Relaxed structures: Ir2Au2Ga3Al3

In Ir2Au2Ga3Al3, every Al atom was replaced by Si or Sn. Each began in the structure of Ir2Au2Ga3Al3, and the atoms and the lattice relaxed within its symmetry.

Ir2Au2Ga3Si3 (Pm), held on the lattice of Ir2Au2Ga3Al3, relaxed in LDA (GPAW):
{"group": "Pm", "cell": {"a": 5.182, "b": 4.229, "c": 7.349, "beta": 91.6}, "sites": [["Au", "1a", 0.2206, 0, 0.8274], ["Au", "1a", 0.7606, 0, 0.1901], ["Ga", "1a", 0.6995, 0, 0.8237], ["Ga", "1b", 0.3848, 0.5, 0.6591], ["Ga", "1b", 0.9764, 0.5, 0.9962], ["Ir", "1b", 0.1602, 0.5, 0.3216], ["Ir", "1b", 0.8723, 0.5, 0.6474], ["Si", "1a", 0.008, 0, 0.5017], ["Si", "1a", 0.2914, 0, 0.1761], ["Si", "1b", 0.6262, 0.5, 0.3568]]}
